Computed properties of Hf3Pd2NiGaAl2 (Amm2)

The starting structure is a calculated one from the Open Quantum Materials Database.

Method
The geometry is from r2SCAN (our DFT code, 500 eV cutoff) under symmetry constraints. Single-point runs followed with the hybrid HSE06 (our DFT code). Values from PBEsol (our DFT code) and the machine-learned potential PET-OMat-S follow a separate relaxation.

Computing times, on virtual CPUs of a shared AMD EPYC server
Method | k-points | One run
r2SCAN (our DFT code) | 10×6×6 | 2.5 min on 1 CPU
r2SCAN (VASP) | 10×6×6 | not given
PBEsol (our DFT code) | 10×6×6 | 98 s on 1 CPU
mBEEF (VASP) | 10×6×6 | not given
r2SCAN+rVV10 (our DFT code) | 10×6×6 | 94 s on 1 CPU
HSE06 (our DFT code) | 10×6×6 | 93 s on 12 CPUs
HISS (our DFT code) | 10×6×6 | 94 s on 12 CPUs
PET-OMat-S | n/a | under 1 s on 1 CPU
One run is the wall time to compute the 9-atom cell from scratch, at fixed geometry with those k-points, plus any analysis of its bands, orbitals and charges, which differs between methods.

The properties listed below are for a state with no moment on Ni. HSE06 tends to make a metal's bands too wide and its moments too large, so a GGA is often nearer to measurement. The density of states is a broadened average over interpolated bands, and can be 20% or more from the value at the Fermi level itself.

Structure
The crystal is orthorhombic (Amm2). Its primitive cell in extended XYZ format, in Å:
9
Lattice="3.4506 0 0 0 6.1004 3.5486 0 -6.1004 3.5486" pbc="T T T"
Al 1.725 1.492 5.169
Al 1.725 -1.492 5.169
Ni 0 0 4.272
Ga 1.725 0 2.492
Pd 1.725 -4.039 4.265
Pd 1.725 4.039 4.265
Hf 0 0 7.091
Hf 0 2.383 2.876
Hf 0 -2.383 2.876

Properties
Formation energy (eV/atom): r2SCAN gives −0.729, PBEsol gives −0.717, PET-OMat-S gives −0.696
Volume per atom (Å³): r2SCAN gives 16.60, PBEsol gives 16.36, PET-OMat-S gives 16.85
Bulk modulus (GPa): PBEsol gives 157, PET-OMat-S gives 135
Density of states at E_F (states/eV per atom): r2SCAN gives 0.29, HSE06 gives 0.21, PBEsol gives 0.34
Shear modulus (GPa): PBEsol gives 73, PET-OMat-S gives 60
Debye temperature from elasticity (K): PBEsol gives 346, PET-OMat-S gives 316
Highest phonon at Γ (cm⁻¹): PBEsol gives 305, PET-OMat-S gives 293

It has no band gap in r2SCAN. It has none in HSE06 or HISS either.

Stability
At 0 K, PBEsol finds no imaginary vibration at the zone centre, though PET-OMat-S finds it unstable, with imaginary vibration in a supercell of 36 atoms (down to 28i cm⁻¹).